Crystal record: Mo2Ru5 (R-3m)

The starting structure is that of Ru (Fm-3m), with 2/7 of the Ru replaced by Mo in one ordered arrangement.

We optimised the atoms and lattice with plane-wave r2SCAN in our DFT code, keeping the symmetry. For comparison we relaxed it with the hybrid HSE06 (our DFT code), PBEsol (our DFT code) and the machine-learned potential PET-OMAD-S.

Computing times, on virtual CPUs of a shared AMD EPYC server
Method | k-points | One run
r2SCAN (our DFT code) | 15×15×15 | 2.3 min on 2 CPUs
r2SCAN (VASP) | 15×15×15 | not given
PBEsol (our DFT code) | 15×15×15 | 3 min on 1 CPU
r2SCAN+SOC (our DFT code) | 15×15×15 | 2 min on 6 CPUs
HSE06 (our DFT code) | 12×12×12 | 73 s on 16 CPUs
PET-OMAD-S | n/a | under 1 s on 1 CPU
One run is the wall time to compute the 7-atom cell from scratch, at fixed geometry with those k-points, plus any analysis of its bands, orbitals and charges, which differs between methods.

HSE06 tends to make a metal's bands too wide and its moments too large, so a GGA is often nearer to measurement. The density of states is a broadened average over interpolated bands, and can be 20% or more from the value at the Fermi level itself.

{"space_group": "R-3m (No. 166, hexagonal axes)", "abc_angstrom": [2.712, 2.712, 46.675], "angles": [90, 90, 120], "sites": [["Mo", "6c", 0, 0, 0.0714], ["Ru", "6c", 0, 0, 0.213], ["Ru", "6c", 0, 0, 0.3573], ["Ru", "3b", 0, 0, 0.5]]}

Formation energy (eV/atom): r2SCAN gives 0.162, HSE06 gives 0.200, PBEsol gives 0.145, PET-OMAD-S gives 0.140
Volume per atom (Å³): r2SCAN gives 14.16, HSE06 gives 13.90, PBEsol gives 13.95, PET-OMAD-S gives 13.93
Bulk modulus (GPa): PBEsol gives 315, PET-OMAD-S gives 295
Density of states at E_F (states/eV per atom): r2SCAN gives 1.11, HSE06 gives 0.88, PBEsol gives 1.13
Shear modulus (GPa): PBEsol gives 155, PET-OMAD-S gives 128
Debye temperature from elasticity (K): PBEsol gives 498, PET-OMAD-S gives 455

It has no band gap in r2SCAN, and the states at the Fermi level are mainly Ru d. It has none in HSE06 either.

At 0 K, PET-OMAD-S finds no imaginary vibration at the zone centre. In r2SCAN it is unstable against its elements.